Crystal record: Rh3Pt2 (R-3m)

This crystal was modelled from Rh3Pd2 (R-3m) by replacing Pd by Pt.

How was it computed?
VASP relaxed the cell in r2SCAN, with PBE PAW potentials (Rh_pv, Pt), a 450 eV cutoff, Gaussian smearing of 0.1 eV. A copy was also relaxed with PBEsol (VASP) and the machine-learned potential SevenNet-l3i5.

Computing times, on virtual CPUs of a shared Intel Xeon server
Method | k-points | One run
r2SCAN (VASP) | 16×16×16 | 2.9 min on 12 CPUs
PBEsol (VASP) | 16×16×16 | 88 s on 4 CPUs
TM (VASP) | 16×16×16 | 2.8 min on 6 CPUs
SevenNet-l3i5 | n/a | under 1 s on 1 CPU
One run is the wall time to compute the 5-atom cell from scratch, at fixed geometry with those k-points, plus any analysis of its bands, orbitals and charges, which differs between methods.

The density of states is a broadened average over interpolated bands, and can be 20% or more from the value at the Fermi level itself.

Where are the atoms?
{"space_group": "R-3m (No. 166, hexagonal axes)", "abc_angstrom": [2.726, 2.726, 33.616], "angles": [90, 90, 120], "sites": [["Rh", "3a", 0, 0, 0], ["Rh", "6c", 0, 0, 0.3971], ["Pt", "6c", 0, 0, 0.202]]}

What is known of its stability?
At 0 K, SevenNet-l3i5 finds no imaginary vibration in a supercell of 80 atoms.

What does the calculation predict?
Method | Formation energy (eV/atom) | Volume per atom (Å³) | Bulk modulus (GPa) | Density of states at E_F (states/eV per atom)
r2SCAN | −0.009 | 14.42 | n/a | 1.42
PBEsol | −0.006 | 14.12 | n/a | 1.45
SevenNet-l3i5 | 0.011 | 14.85 | 246 | n/a

It has no band gap in r2SCAN, and the states at the Fermi level are mainly Rh d and Pt d.